HfZr2AlC (Cmc21)

HfZr2AlC was built from Zr3AlC (Cmcm) by replacing 33.3% of the Zr by Hf in an ordered pattern.

We optimised the atoms and lattice with plane-wave r2SCAN in our DFT code, keeping the symmetry. We then ran the hybrid HSE06 (our DFT code) on the result. For comparison we relaxed it with PBEsol (our DFT code) and the machine-learned potential PET-OMat-S.

Computing times, on virtual CPUs of a shared AMD EPYC server
Method | k-points | One run
r2SCAN (our DFT code) | 10×10×4 | 2.6 min on 1 CPU
r2SCAN (GPAW) | 10×10×4 | not given
PBEsol (our DFT code) | 10×10×4 | 88 s on 1 CPU
r2SCAN+SOC (our DFT code) | 10×10×4 | 2.2 min on 4 CPUs
HSE06 (our DFT code) | 10×10×4 | 74 s on 12 CPUs
HSE12s (our DFT code) | 10×10×4 | 85 s on 12 CPUs
PET-OMat-S | n/a | under 1 s on 1 CPU
One run is the wall time to compute the 10-atom cell from scratch, at fixed geometry with those k-points, plus any analysis of its bands, orbitals and charges, which differs between methods.

The formation energy's elemental references include diamond-cubic C. HSE06 tends to make a metal's bands too wide and its moments too large, so a GGA is often nearer to measurement. The density of states is a broadened average over interpolated bands, and can be 20% or more from the value at the Fermi level itself.

The crystal is orthorhombic (Cmc21). Its primitive cell in POSCAR format:
HfZr2AlC
1.0
1.6932 -5.7879 0
1.6932 5.7879 0
0 0 9.1274
C Al Zr Hf
2 2 4 2
Direct
0.0025 0.9975 0.001
0.9975 0.0025 0.501
0.2498 0.7502 0.2494
0.7502 0.2498 0.7494
0.9568 0.0432 0.2499
0.0432 0.9568 0.7499
0.3718 0.6282 0.9589
0.6282 0.3718 0.4589
0.6285 0.3715 0.0408
0.3715 0.6285 0.5408

Formation energy (eV/atom): r2SCAN gives −0.711, PBEsol gives −0.636, PET-OMat-S gives −0.632
Volume per atom (Å³): r2SCAN gives 17.89, PBEsol gives 17.45, PET-OMat-S gives 17.85
Bulk modulus (GPa): PET-OMat-S gives 128
Density of states within 0.4 eV of E_F (states/eV per atom): r2SCAN gives 0.60, HSE06 gives 0.47, PBEsol gives 0.68

It has no band gap in r2SCAN, and the states at the Fermi level are mainly Zr d and Hf d. It has none in HSE06 or HSE12s either.

At 0 K, PET-OMat-S finds no imaginary vibration in a supercell of 40 atoms.